Relaxed structures: GaAlAs2

One point defect at a time was put into GaAlAs2: Al-on-Ga antisite (site 1 of 2); H interstitial. The perfect cell has 32 atoms. Its lattice was held, and the atoms relaxed.

A neutral Al-on-Ga antisite (site 1 of 2) in GaAlAs2 (Cm), 32-atom cell, relaxed in r2SCAN (VASP):
32
Lattice="-3.2185 4.0041 6.1305 3.2185 4.0041 -6.1305 -11.6688 -4.0041 -6.1291" pbc="T T T"
Ga -6.608 0 -8.682
Al -3.157 1.999 -8.177
As -8.421 0 -7.023
Al -8.21 -2.003 -5.624
Al -8.21 2.003 -5.624
Al -0.769 4.004 -5.628
Ga -12.202 -2.002 -5.104
Al -4.763 0 -5.108
Ga -12.202 2.002 -5.104
Ga -4.757 4.004 -5.104
As -6.033 2 -4.474
As 1.408 4.004 -4.474
As -10.018 -2.002 -3.962
As -10.018 2.002 -3.962
As -2.573 4.004 -3.962
Ga -9.826 0 -2.549
Ga -2.381 2.001 -2.55
Ga -2.381 6.007 -2.55
Al -6.376 2.005 -2.046
Al 1.069 4.004 -2.045
As -7.64 0 -1.408
As -0.196 2.002 -1.408
As -7.642 4.004 -1.405
As -0.196 6.006 -1.408
As -11.639 0 -0.892
As -4.195 2.004 -0.895
As -4.195 6.004 -0.895
Al -3.986 4.004 0.508
As -9.252 2.004 1.657
As -1.808 4.004 1.658
As -5.798 4.004 2.165
Al -2.149 4.004 4.086

A neutral Al-on-Ga antisite (site 1 of 2) in GaAlAs2 (Cm), 32-atom cell, relaxed in PBEsol (GPAW):
32
Lattice="-3.2256 4.0152 6.1442 3.2256 4.0152 -6.1442 -11.688 -4.0152 -6.1394" pbc="T T T"
Ga -6.617 0 -8.698
Al -3.161 2.004 -8.194
As -8.436 0 -7.034
Al -8.224 -2.008 -5.634
Al -8.224 2.008 -5.634
Al -0.771 4.015 -5.641
Ga -12.223 -2.008 -5.112
Al -4.771 0 -5.117
Ga -12.223 2.008 -5.112
Ga -4.766 4.015 -5.114
As -6.044 2.004 -4.481
As 1.408 4.015 -4.483
As -10.032 -2.007 -3.969
As -10.032 2.007 -3.969
As -2.575 4.015 -3.971
Ga -9.842 0 -2.552
Ga -2.385 2.006 -2.556
Ga -2.385 6.024 -2.556
Al -6.387 2.011 -2.05
Al 1.071 4.015 -2.05
As -7.649 0 -1.41
As -0.193 2.007 -1.412
As -7.651 4.015 -1.404
As -0.193 6.023 -1.412
As -11.66 0 -0.889
As -4.204 2.01 -0.894
As -4.204 6.021 -0.894
Al -3.995 4.015 0.51
As -9.269 2.011 1.663
As -1.815 4.015 1.662
As -5.809 4.015 2.169
Al -2.154 4.015 4.095

A neutral H interstitial in GaAlAs2 (Cm), 32-atom cell, relaxed in r2SCAN (VASP):
33
Lattice="-3.2185 4.0041 6.1305 3.2185 4.0041 -6.1305 -11.6688 -4.0041 -6.1291" pbc="T T T"
Ga -6.612 0.004 -8.656
H -9.656 2.002 -8.611
Al -10.444 0.352 -8.25
Al -3.182 2.002 -8.161
As -8.386 -0.003 -6.967
Al -8.205 -2.002 -5.574
Al -8.185 2.002 -5.588
Al -0.76 4.023 -5.631
Ga -4.74 0.004 -5.09
Ga -4.74 4 -5.09
Ga -12.241 2.002 -5.007
As 1.433 4.06 -4.542
As -6.015 2.002 -4.45
As -2.561 3.997 -3.954
As -10.041 -2.002 -3.95
As -10.026 2.002 -3.94
Ga -9.831 -0.004 -2.526
Ga -2.23 2.002 -2.521
Ga -2.475 6.006 -2.547
Al -13.662 -0.352 -2.119
Al -6.338 2.002 -2.027
As 0.039 2.002 -1.58
As -7.639 0.013 -1.399
As -7.639 3.992 -1.399
As -0.398 6.006 -1.291
As -4.138 2.002 -0.926
As -4.252 6.006 -0.866
As -11.605 0.003 -0.836
Al -3.978 3.986 0.499
Ga -0.453 2.002 0.823
As -1.785 3.948 1.589
As -9.233 2.002 1.677
As -5.78 4.011 2.177

A neutral H interstitial in GaAlAs2 (Cm), 32-atom cell, relaxed in PBEsol (GPAW):
33
Lattice="-3.2256 4.0152 6.1442 3.2256 4.0152 -6.1442 -11.688 -4.0152 -6.1394" pbc="T T T"
Ga -6.627 0.002 -8.669
H -9.642 2.008 -8.647
Al -10.471 0.338 -8.265
Al -3.19 2.008 -8.176
As -8.409 -0.007 -6.977
Al -8.227 -2.008 -5.573
Al -8.206 2.008 -5.604
Al -0.763 4.036 -5.643
Ga -4.749 0.006 -5.098
Ga -4.749 4.01 -5.098
Ga -12.263 2.008 -5.008
As 1.437 4.079 -4.553
As -6.032 2.008 -4.459
As -2.562 4.004 -3.96
As -10.067 -2.008 -3.947
As -10.04 2.008 -3.945
Ga -2.482 6.023 -2.554
Ga -9.853 -0.002 -2.525
Ga -2.218 2.008 -2.521
Al -13.697 -0.338 -2.121
Al -6.347 2.008 -2.03
As 0.072 2.008 -1.597
As -7.651 0.015 -1.4
As -7.651 4 -1.4
As -0.39 6.023 -1.293
As -4.138 2.008 -0.931
As -4.263 6.023 -0.862
As -11.635 0.007 -0.833
Al -3.988 3.994 0.501
Ga -0.45 2.008 0.813
As -1.788 3.951 1.591
As -9.252 2.008 1.686
As -5.787 4.026 2.185
